Relaxed structures: Pt4GeSi3

A uniaxial stress strained Pt4GeSi3 along [010]. Positive strain is tensile. Indices refer to the conventional cell of the ordered crystal (Pm). The atoms and the rest of the lattice relaxed, so that the only stress is the imposed one.

Pt4GeSi3 (Pm), -0.5% uniaxial strain along [010], relaxed in PBEsol (VASP):
{"group": "Pm", "cell": {"a": 5.64, "b": 3.605, "c": 5.982, "beta": 90.17}, "sites": [["Ge", "1a", 0.6806, 0, 0.0864], ["Pt", "1a", 0.0016, 0, 0.7977], ["Pt", "1a", 0.4952, 0, 0.6916], ["Pt", "1b", 0.0083, 0.5, 0.1936], ["Pt", "1b", 0.495, 0.5, 0.3185], ["Si", "1a", 0.1803, 0, 0.4158], ["Si", "1b", 0.3194, 0.5, 0.9152], ["Si", "1b", 0.8196, 0.5, 0.5813]]}

Pt4GeSi3 (Pm), +0.5% uniaxial strain along [010], relaxed in PBEsol (VASP):
{"group": "Pm", "cell": {"a": 5.616, "b": 3.641, "c": 5.96, "beta": 90.17}, "sites": [["Ge", "1a", 0.6802, 0, 0.0883], ["Pt", "1a", 0.0012, 0, 0.7978], ["Pt", "1a", 0.495, 0, 0.6915], ["Pt", "1b", 0.0081, 0.5, 0.1933], ["Pt", "1b", 0.4956, 0.5, 0.3187], ["Si", "1a", 0.1801, 0, 0.4139], ["Si", "1b", 0.3196, 0.5, 0.9135], ["Si", "1b", 0.8201, 0.5, 0.5832]]}

Pt4GeSi3 (Pm), +1% uniaxial strain along [010], relaxed in PBEsol (VASP):
{"group": "Pm", "cell": {"a": 5.604, "b": 3.659, "c": 5.95, "beta": 90.17}, "sites": [["Ge", "1a", 0.68, 0, 0.0892], ["Pt", "1a", 0.001, 0, 0.7978], ["Pt", "1a", 0.4949, 0, 0.6914], ["Pt", "1b", 0.0081, 0.5, 0.1932], ["Pt", "1b", 0.4959, 0.5, 0.3187], ["Si", "1a", 0.1801, 0, 0.413], ["Si", "1b", 0.3197, 0.5, 0.9125], ["Si", "1b", 0.8203, 0.5, 0.5841]]}

Pt4GeSi3 (Pm), +1% uniaxial strain along [010], other dimensions held, relaxed in PBEsol (VASP):
{"group": "Pm", "cell": {"a": 5.628, "b": 3.659, "c": 5.971, "beta": 90.17}, "sites": [["Ge", "1a", 0.6807, 0, 0.0888], ["Pt", "1a", 0.0001, 0, 0.7971], ["Pt", "1a", 0.4938, 0, 0.6919], ["Pt", "1b", 0.0092, 0.5, 0.1935], ["Pt", "1b", 0.4966, 0.5, 0.3187], ["Si", "1a", 0.1806, 0, 0.4134], ["Si", "1b", 0.3192, 0.5, 0.913], ["Si", "1b", 0.8198, 0.5, 0.5835]]}
